Crystal record: MnFeIr3Ni3 (P-4m2)

This crystal was derived from MnFeCo3Ni3 (P-4m2; itself made from Ni3Fe by substitution) by replacing Co by Pd, then replacing Pd by Ir.

VASP relaxed the cell in PBEsol, with PBE PAW potentials (Mn_pv, Fe, Ni, Ir), a 500 eV cutoff, Gaussian smearing of 0.1 eV. That geometry also served for TPSS (VASP). A copy was also relaxed with the machine-learned potential PET-OMat-S.

Computing times, on virtual CPUs of a shared Intel Xeon server
Method | k-points | One run
PBEsol (VASP) | 10×10×5 | 3.7 min on 2 CPUs
TPSS (VASP) | 10×10×5 | 13 min on 8 CPUs
PET-OMat-S | n/a | under 1 s on 1 CPU
One run is the wall time to compute the 8-atom cell from scratch, at fixed geometry with those k-points, plus any analysis of its bands, orbitals and charges, which differs between methods.

The formation energy's elemental references include antiferromagnetic fcc Mn. Bulk MnFeIr3Ni3 was computed with parallel spins. At its relaxed geometry under PBEsol, one antiparallel start ends about 110 meV per magnetic atom higher, and no other order was tried.

data_MnFeIr3Ni3
_symmetry_space_group_name_H-M 'P-4m2'
_symmetry_Int_Tables_number 115
_cell_length_a 3.631
_cell_length_b 3.631
_cell_length_c 7.325
_cell_angle_alpha 90
_cell_angle_beta 90
_cell_angle_gamma 90
loop_
_atom_site_label
_atom_site_fract_x
_atom_site_fract_y
_atom_site_fract_z
Mn1 0 0 0.5
Fe1 0 0 0
Ir1 0.5 0.5 0
Ir2 0 0.5 0.2567
Ni1 0.5 0 0.2564
Ni2 0.5 0.5 0.5

Formation energy (eV/atom): PBEsol gives −0.084, PET-OMat-S gives −0.109
Spin moment per atom (μB): PBEsol gives 0.74, TPSS gives 0.80
Volume per atom (Å³): PBEsol gives 12.07, PET-OMat-S gives 12.55
Bulk modulus (GPa): PET-OMat-S gives 164

It has no band gap in PBEsol, and the states at the Fermi level are mainly Ni d and Ir d.

At 0 K, PET-OMat-S finds no imaginary vibration in a supercell of 32 atoms.